Relaxed structures: YCuSnS3

In YCuSnS3, every Sn atom was replaced by Ge or Pb. Each began in the structure of YCuSnS3, and the atoms and the lattice relaxed within its symmetry.

YCuSnS3 (P21/m), relaxed in SG4 (VASP):
{"group": "P2_1/m", "cell": {"a": 3.854, "b": 10.045, "c": 6.581, "beta": 106.83}, "sites": [["Cu", "2e", 0.4577, 0.75, 0.9398], ["S", "2e", 0.0731, 0.75, 0.157], ["S", "4f", 0.3591, 0.5678, 0.717], ["Sn", "2e", 0.3236, 0.25, 0.4875], ["Y", "2a", 0, 0, 0]]}

YCuGeS3 (P21/m), relaxed in PBEsol (our DFT code):
{"group": "P2_1/m", "cell": {"a": 3.921, "b": 10.105, "c": 6.365, "beta": 107.44}, "sites": [["Cu", "2e", 0.4596, 0.75, 0.959], ["Ge", "2e", 0.4274, 0.25, 0.4754], ["S", "2e", 0.0759, 0.75, 0.1726], ["S", "4f", 0.361, 0.5734, 0.7179], ["Y", "2a", 0, 0, 0]]}

YCuGeS3 (P21/m), relaxed in r2SCAN (our DFT code):
{"group": "P2_1/m", "cell": {"a": 4.031, "b": 10.273, "c": 6.418, "beta": 107.52}, "sites": [["Cu", "2e", 0.4603, 0.75, 0.9669], ["Ge", "2e", 0.4523, 0.25, 0.4735], ["S", "2e", 0.0752, 0.75, 0.1737], ["S", "4f", 0.3684, 0.5749, 0.7256], ["Y", "2a", 0, 0, 0]]}

YCuGeS3 (P21/m), relaxed in SG4 (VASP):
{"group": "P2_1/m", "cell": {"a": 3.903, "b": 10.067, "c": 6.333, "beta": 107.6}, "sites": [["Cu", "2e", 0.4583, 0.75, 0.9574], ["Ge", "2e", 0.4181, 0.25, 0.4731], ["S", "2e", 0.077, 0.75, 0.1745], ["S", "4f", 0.3584, 0.5726, 0.7149], ["Y", "2a", 0, 0, 0]]}

YCuPbS3 (P21/m), relaxed in HSE06 (our DFT code):
{"group": "P2_1/m", "cell": {"a": 3.923, "b": 10.227, "c": 6.787, "beta": 106.79}, "sites": [["Cu", "2e", 0.4717, 0.75, 0.9439], ["Pb", "2e", 0.2478, 0.25, 0.4926], ["S", "2e", 0.0777, 0.75, 0.1556], ["S", "4f", 0.3636, 0.5686, 0.7271], ["Y", "2a", 0, 0, 0]]}

YCuPbS3 (started in P21/m), relaxed in PBEsol (our DFT code) (doubtful: it relaxed to a cell whose proportions differ from the given one's by over 8%):
{"group": "Cmcm", "cell": {"a": 3.863, "b": 12.835, "c": 10.093}, "sites": [["Cu", "4c", 0, 0.4696, 0.75], ["Pb", "4c", 0, 0.2462, 0.25], ["S", "4c", 0, 0.0755, 0.75], ["S", "8f", 0, 0.3611, 0.5683], ["Y", "4a", 0, 0, 0]]}

YCuPbS3 (P21/m), relaxed in r2SCAN (our DFT code):
{"group": "P2_1/m", "cell": {"a": 3.916, "b": 10.248, "c": 6.783, "beta": 106.78}, "sites": [["Cu", "2e", 0.4702, 0.75, 0.9404], ["Pb", "2e", 0.247, 0.25, 0.4937], ["S", "2e", 0.0755, 0.75, 0.151], ["S", "4f", 0.3631, 0.5697, 0.7261], ["Y", "2a", 0, 0, 0]]}

YCuPbS3 (P21/m), relaxed in SG4 (VASP):
{"group": "P2_1/m", "cell": {"a": 3.858, "b": 10.068, "c": 6.673, "beta": 106.8}, "sites": [["Cu", "2e", 0.4687, 0.75, 0.9378], ["Pb", "2e", 0.246, 0.25, 0.4912], ["S", "2e", 0.0757, 0.75, 0.1513], ["S", "4f", 0.3603, 0.5671, 0.7203], ["Y", "2a", 0, 0, 0]]}

YCuGeS3 (P21/m), held on the lattice of YCuSnS3, relaxed in HSE06 (our DFT code):
{"group": "P2_1/m", "cell": {"a": 4.021, "b": 10.25, "c": 6.706, "beta": 106.26}, "sites": [["Cu", "2e", 0.4771, 0.75, 0.9799], ["Ge", "2e", 0.4637, 0.25, 0.4693], ["S", "2e", 0.0812, 0.75, 0.1796], ["S", "4f", 0.3778, 0.5765, 0.7376], ["Y", "2a", 0, 0, 0]]}

YCuGeS3 (P21/m), held on the lattice of YCuSnS3, relaxed in PBEsol (our DFT code):
{"group": "P2_1/m", "cell": {"a": 3.883, "b": 10.085, "c": 6.62, "beta": 106.65}, "sites": [["Cu", "2e", 0.4711, 0.75, 0.9641], ["Ge", "2e", 0.4377, 0.25, 0.4734], ["S", "2e", 0.0819, 0.75, 0.1727], ["S", "4f", 0.3637, 0.5754, 0.7255], ["Y", "2a", 0, 0, 0]]}

YCuGeS3 (P21/m), held on the lattice of YCuSnS3, relaxed in r2SCAN (our DFT code):
{"group": "P2_1/m", "cell": {"a": 4.005, "b": 10.277, "c": 6.707, "beta": 106.36}, "sites": [["Cu", "2e", 0.4761, 0.75, 0.9747], ["Ge", "2e", 0.4637, 0.25, 0.4706], ["S", "2e", 0.0805, 0.75, 0.1742], ["S", "4f", 0.3747, 0.5774, 0.7354], ["Y", "2a", 0, 0, 0]]}

YCuGeS3 (P21/m), held on the lattice of YCuSnS3, relaxed in SG4 (VASP):
{"group": "P2_1/m", "cell": {"a": 3.854, "b": 10.045, "c": 6.581, "beta": 106.83}, "sites": [["Cu", "2e", 0.4677, 0.75, 0.9609], ["Ge", "2e", 0.426, 0.25, 0.4712], ["S", "2e", 0.0827, 0.75, 0.1742], ["S", "4f", 0.3599, 0.5745, 0.7213], ["Y", "2a", 0, 0, 0]]}
